Crystal record: Y4SiGe3O14 (Pm)

Y4SiGe3O14 was modelled from Y2Si2O7 (P21/m) by replacing 75% of the Si by Ge in an ordered pattern.

Method
Structure relaxed by r2SCAN in our DFT code. Also run on that structure: the hybrid HSE06 (VASP). Relaxed separately: PBEsol (our DFT code).

Computing times, on virtual CPUs of a shared AMD EPYC server
Method | k-points | One run
r2SCAN (our DFT code) | 4×3×3 | 79 s on 1 CPU
PBEsol (our DFT code) | 4×3×3 | 59 s on 1 CPU
HSE06 (VASP) | 2×2×2 | not given
DD-RSH-CAM (our DFT code) | 2×2×2 | 90 s on 1 CPU
One run is the wall time to compute the 22-atom cell from scratch, at fixed geometry with those k-points, plus any analysis of its bands, orbitals and charges, which differs between methods. One run of DD-RSH-CAM (our DFT code) leaves out the run for its permittivity.

Structure
The crystal is monoclinic, Pm (No. 6), with a = 5.207 Å, b = 8.098 Å, c = 7.478 Å, β = 110.0°. Its sites are O 1a (0.217, 0, 0.813), 1b (0.780, 1/2, 0.190), 1a (0.259, 0, 0.314), 1b (0.771, 1/2, 0.695), 1a (0.658, 0, 0.661), 1b (0.327, 1/2, 0.330), 2c (0.245, 0.323, 0.025), 2c (0.754, 0.175, 0.972), 2c (0.741, 0.168, 0.403), 2c (0.256, 0.316, 0.597); Si 1a (0.585, 0, 0.424); Ge 1b (0.420, 1/2, 0.584), 1a (0.566, 0, 0.875), 1b (0.429, 1/2, 0.121); Y 2c (0.966, 0.239, 0.745), 2c (0.032, 0.256, 0.255).

Properties
Property | r2SCAN | HSE06 | PBEsol
Band gap (eV) | 4.70 | 5.86 | 3.92
Formation energy (eV/atom) | −2.988 | n/a | −2.807
Volume per atom (Å³) | 13.47 | n/a | 13.34
Mean static permittivity | 9.8 | n/a | 10.5

In r2SCAN the gap is indirect; the valence edge is mainly O p; the conduction edge is mainly Y s and O s. The hybrid DD-RSH-CAM in our DFT code disagrees on the band gap, giving 7.82 eV.

Stability
At 0 K, r2SCAN finds no imaginary vibration at the zone centre.